Cubic MgCd6ZnSe8 from first principles

The starting structure is that of Cd3ZnSe4 (P-43m), with 1/2 of the Zn replaced by Mg in one ordered arrangement.

r2SCAN: meta-GGA DFT (our DFT code), gave the structure
HSE06: hybrid DFT (our DFT code), at the r2SCAN geometry

Computing times, on virtual CPUs of a shared AMD EPYC server
Method | k-points | One run
r2SCAN (our DFT code) | 4×4×4 | 40 s on 2 CPUs
mBJ (VASP) | 4×4×4 | not given
TM (VASP) | 4×4×4 | not given
HSE06 (our DFT code) | 2×2×2 | 44 s on 2 CPUs
DSH (VASP) | 2×2×2 | not given
One run is the wall time to compute the 16-atom cell from scratch, at fixed geometry with those k-points, plus any analysis of its bands, orbitals and charges, which differs between methods. One run of DSH (VASP) leaves out the run for its permittivity.

For the thermal conductivity, force constants were fitted to randomly displaced supercells, with k-meshes of their own, for the phonons' Boltzmann equation with three-phonon, four-phonon and isotope scattering. The crystal is perfect, ordered and at its 0 K volume, and conduction and scattering by electrons are left out. With r2SCAN or PBEsol, half of about 90 measured crystals came within a fifth and nine in ten within a factor of 2, not counting the softest and most anharmonic, for which no value is given. Heat that tunnels between modes is added, by Wigner's formula. A random alloy can conduct several times less than an ordered one, and tens of times less if its masses differ widely. A learned potential lacks long-range dipole forces, and is typically 10 to 25% from DFT.

Band gap (eV): r2SCAN gives 1.33, HSE06 gives 1.80
Formation energy (eV/atom): r2SCAN gives −0.855
Volume per atom (Å³): r2SCAN gives 27.68
Mean lattice thermal conductivity at 300 K (W/(m K)): r2SCAN gives 5.10

In r2SCAN the gap is direct; the valence edge is mainly Se p; the conduction edge is mainly Cd s and Se s. LDA in the program GPAW disagrees on the band gap, giving 0.56 eV. PBEsol in our DFT code disagrees on the band gap, giving 0.75 eV.

At 0 K, r2SCAN finds no imaginary vibration at the zone centre.

{"space_group": "F-43m (No. 216)", "abc_angstrom": [12.1, 12.1, 12.1], "angles": [90, 90, 90], "sites": [["Mg", "4b", 0, 0, 0.5], ["Zn", "4a", 0, 0, 0], ["Se", "16e", 0.1189, 0.1189, 0.1189], ["Se", "16e", 0.1222, 0.1222, 0.6222], ["Cd", "24g", 0.0003, 0.25, 0.25]]}